Relaxed structures: PtPdSi2

One point defect at a time was put into PtPdSi2: Si vacancy (site 2 of 2); Pd vacancy; Pt vacancy. The perfect cell has 32 atoms. Its lattice was held, and the atoms relaxed.

A neutral Si vacancy (site 2 of 2) in PtPdSi2 (P21/m), 32-atom cell, relaxed in r2SCAN (VASP):
31
Lattice="-5.569 0 -6.0152 5.5887 0 -6.0337 5.5789 -7.1213 -0.0093" pbc="T T T"
Pt -0.036 -0.888 -10.911
Pd 2.821 -4.452 -10.188
Si 0.999 -2.604 -9.529
Si 4.724 -4.553 -8.619
Si -0.855 -0.788 -8.61
Pd 2.801 -6.231 -7.88
Pd 2.79 -2.647 -7.866
Pd 8.36 -6.231 -7.84
Pt 5.582 -2.696 -7.243
Pt 0.003 -2.645 -7.234
Pt 5.535 -6.231 -7.128
Si 1.785 -4.458 -6.47
Si 7.32 -4.487 -6.54
Si -3.794 -0.883 -6.461
Si 1.741 -0.854 -6.53
Si 9.417 -6.231 -5.562
Si 3.845 -2.648 -5.554
Si 3.768 -6.231 -5.488
Si -1.733 -2.693 -5.544
Pt -0.046 -4.453 -4.887
Pt 5.601 -4.415 -4.832
Pt 0.022 -0.926 -4.823
Pd 2.797 -4.379 -4.19
Pd -2.782 -0.962 -4.18
Pd 2.811 -0.889 -4.164
Si 6.571 -6.231 -3.5
Si 0.99 -2.737 -3.505
Si 4.584 -4.448 -2.545
Si -0.995 -0.893 -2.536
Pd 2.78 -2.694 -1.841
Pt 5.591 -6.231 -1.198

A neutral Si vacancy (site 2 of 2) in PtPdSi2 (P21/m), 32-atom cell, relaxed in PBEsol (VASP):
31
Lattice="-5.5375 0 -5.9779 5.552 0 -5.9915 5.5447 -7.1009 -0.0068" pbc="T T T"
Pt -0.048 -0.865 -10.838
Pd 2.781 -4.438 -10.112
Si 0.992 -2.599 -9.474
Si 4.682 -4.536 -8.546
Si -0.863 -0.79 -8.539
Pd 2.798 -6.213 -7.836
Pd 8.318 -6.213 -7.817
Pd 2.792 -2.655 -7.828
Pt 5.561 -2.677 -7.177
Pt 0.016 -2.648 -7.171
Pt 5.514 -6.213 -7.067
Si 7.285 -4.469 -6.51
Si 1.74 -0.857 -6.503
Si 1.777 -4.447 -6.437
Si -3.767 -0.879 -6.43
Si 9.336 -6.213 -5.522
Si -1.732 -2.686 -5.495
Si 3.812 -2.64 -5.502
Si 3.744 -6.213 -5.434
Pt -0.055 -4.461 -4.853
Pt 5.552 -4.4 -4.81
Pt 0.007 -0.926 -4.803
Pd 2.759 -4.374 -4.15
Pd -2.786 -0.952 -4.143
Pd 2.773 -0.888 -4.128
Si 6.535 -6.213 -3.485
Si 0.984 -2.727 -3.49
Si 4.546 -4.439 -2.519
Si -0.999 -0.887 -2.512
Pd 2.785 -2.67 -1.843
Pt 5.57 -6.213 -1.18

A neutral Pd vacancy in PtPdSi2 (P21/m), 32-atom cell, relaxed in r2SCAN (VASP):
31
Lattice="-5.569 0 -6.0152 5.5887 0 -6.0337 5.5789 -7.1213 -0.0093" pbc="T T T"
Pt -0.001 -0.899 -10.871
Pd 2.806 -4.425 -10.132
Si 6.615 -6.231 -9.506
Si 1.006 -2.658 -9.523
Si 4.602 -4.439 -8.572
Si -0.977 -0.902 -8.562
Pd 2.776 -2.516 -7.866
Pd 2.8 -6.231 -7.831
Pt 5.626 -6.231 -7.251
Pt -0.005 -2.676 -7.216
Pt 5.574 -2.665 -7.225
Si 7.429 -4.651 -6.536
Si 1.788 -4.388 -6.498
Si -3.791 -0.953 -6.488
Si 1.85 -0.69 -6.526
Si 9.238 -6.231 -5.79
Si 3.845 -6.231 -5.559
Si 3.811 -2.71 -5.534
Si -1.768 -2.631 -5.524
Pt 5.622 -4.459 -4.863
Pt 0.043 -0.882 -4.854
Pt -0.011 -4.442 -4.846
Pd 2.804 -4.567 -4.151
Pd 2.796 -0.916 -4.108
Pd -2.774 -0.774 -4.142
Si 6.593 -6.231 -3.477
Si 0.996 -2.683 -3.498
Si 4.58 -4.467 -2.513
Si -0.999 -0.874 -2.503
Pd 2.766 -2.825 -1.842
Pt 5.544 -6.231 -1.21

A neutral Pt vacancy in PtPdSi2 (P21/m), 32-atom cell, relaxed in r2SCAN (VASP):
31
Lattice="-5.569 0 -6.0152 5.5887 0 -6.0337 5.5789 -7.1213 -0.0093" pbc="T T T"
Pt 0.018 -0.817 -10.862
Pd 2.812 -4.497 -10.189
Si 6.589 -6.231 -9.499
Si 0.988 -2.677 -9.536
Si 4.623 -4.387 -8.54
Si -0.956 -0.954 -8.53
Pd 8.429 -6.231 -7.857
Pd 2.774 -2.713 -7.876
Pd 2.74 -6.231 -7.839
Pt 5.596 -6.231 -7.244
Pt -0.014 -2.867 -7.23
Pt 5.565 -2.474 -7.239
Si 1.76 -4.491 -6.513
Si 7.366 -4.422 -6.51
Si -3.819 -0.85 -6.504
Si 1.787 -0.919 -6.5
Si 3.833 -6.231 -5.575
Si 9.5 -6.231 -5.644
Si -1.769 -2.697 -5.54
Si 3.81 -2.644 -5.55
Pt 5.577 -4.406 -4.932
Pt -0.002 -0.935 -4.922
Pt 0.008 -4.524 -4.838
Pd 2.807 -4.456 -4.156
Pd 2.802 -0.844 -4.165
Pd -2.772 -0.885 -4.147
Si 0.978 -2.664 -3.511
Si 6.461 -6.231 -3.376
Si 4.654 -4.673 -2.545
Si -0.925 -0.668 -2.536
Pd 2.764 -2.628 -1.851

A neutral Pt vacancy in PtPdSi2 (P21/m), 32-atom cell, relaxed in PBEsol (VASP):
31
Lattice="-5.5375 0 -5.9779 5.552 0 -5.9915 5.5447 -7.1009 -0.0068" pbc="T T T"
Pt -0.001 -0.833 -10.803
Pd 2.773 -4.501 -10.114
Si 6.543 -6.213 -9.452
Si 0.989 -2.679 -9.478
Si 4.585 -4.382 -8.477
Si -0.96 -0.944 -8.47
Pd 2.752 -6.213 -7.798
Pd 8.372 -6.213 -7.816
Pd 2.778 -2.698 -7.836
Pt 5.569 -6.213 -7.184
Pt 0 -2.832 -7.168
Pt 5.544 -2.494 -7.175
Si 1.752 -4.48 -6.48
Si 7.321 -4.41 -6.478
Si 1.776 -0.916 -6.471
Si -3.793 -0.846 -6.474
Si 9.453 -6.213 -5.615
Si 3.797 -6.213 -5.517
Si -1.774 -2.687 -5.488
Si 3.771 -2.638 -5.495
Pt 5.526 -4.401 -4.901
Pt -0.018 -0.925 -4.894
Pt -0.008 -4.493 -4.818
Pd 2.77 -4.442 -4.114
Pd -2.775 -0.883 -4.107
Pd 2.766 -0.825 -4.129
Si 0.982 -2.647 -3.493
Si 6.433 -6.213 -3.356
Si 4.62 -4.647 -2.503
Si -0.925 -0.679 -2.496
Pd 2.77 -2.628 -1.852
